Relaxed structures: ZrWC

In ZrWC, every C atom was replaced by N or Si. Each began in the structure of ZrWC, and the atoms and the lattice relaxed within its symmetry.

ZrWC (P3m1), relaxed in WC (Quantum ESPRESSO):
{"group": "P3m1", "cell": {"a": 3.123, "c": 5.046}, "sites": [["C", "1a", 0, 0, 0.9847], ["W", "1c", "2/3", "1/3", 0.7565], ["Zr", "1b", "1/3", "2/3", 0.2587]]}

ZrWN (P3m1), relaxed in PBEsol (our DFT code):
{"group": "P3m1", "cell": {"a": 3.131, "c": 4.843}, "sites": [["N", "1a", 0, 0, 0.9865], ["W", "1c", "2/3", "1/3", 0.759], ["Zr", "1b", "1/3", "2/3", 0.2545]]}

ZrWN (P3m1), relaxed in WC (Quantum ESPRESSO):
{"group": "P3m1", "cell": {"a": 3.139, "c": 4.854}, "sites": [["N", "1a", 0, 0, 0.9867], ["W", "1c", "2/3", "1/3", 0.7583], ["Zr", "1b", "1/3", "2/3", 0.255]]}

ZrWN (P3m1), relaxed in r2SCAN (our DFT code):
{"group": "P3m1", "cell": {"a": 3.146, "c": 4.88}, "sites": [["N", "1a", 0, 0, 0.9872], ["W", "1c", "2/3", "1/3", 0.7568], ["Zr", "1b", "1/3", "2/3", 0.256]]}

ZrWSi (P3m1), relaxed in PBEsol (our DFT code):
{"group": "P3m1", "cell": {"a": 3.319, "c": 5.571}, "sites": [["Si", "1a", 0, 0, 0.9798], ["W", "1c", "2/3", "1/3", 0.7016], ["Zr", "1b", "1/3", "2/3", 0.3186]]}

ZrWSi (P3m1), relaxed in WC (Quantum ESPRESSO):
{"group": "P3m1", "cell": {"a": 3.331, "c": 5.577}, "sites": [["Si", "1a", 0, 0, 0.9797], ["W", "1c", "2/3", "1/3", 0.7014], ["Zr", "1b", "1/3", "2/3", 0.3189]]}

ZrWSi (P3m1), relaxed in r2SCAN (our DFT code):
{"group": "P3m1", "cell": {"a": 3.375, "c": 5.537}, "sites": [["Si", "1a", 0, 0, 0.9782], ["W", "1c", "2/3", "1/3", 0.707], ["Zr", "1b", "1/3", "2/3", 0.3148]]}

ZrWN (P3m1), held on the lattice of ZrWC, relaxed in PBEsol (our DFT code):
{"group": "P3m1", "cell": {"a": 3.115, "c": 5.039}, "sites": [["N", "1a", 0, 0, 0.9856], ["W", "1c", "2/3", "1/3", 0.7598], ["Zr", "1b", "1/3", "2/3", 0.2546]]}

ZrWN (P3m1), held on the lattice of ZrWC, relaxed in WC (Quantum ESPRESSO):
{"group": "P3m1", "cell": {"a": 3.123, "c": 5.046}, "sites": [["N", "1a", 0, 0, 0.9859], ["W", "1c", "2/3", "1/3", 0.759], ["Zr", "1b", "1/3", "2/3", 0.2552]]}

ZrWN (P3m1), held on the lattice of ZrWC, relaxed in r2SCAN (our DFT code):
{"group": "P3m1", "cell": {"a": 3.137, "c": 5.067}, "sites": [["N", "1a", 0, 0, 0.9862], ["W", "1c", "2/3", "1/3", 0.7574], ["Zr", "1b", "1/3", "2/3", 0.2564]]}
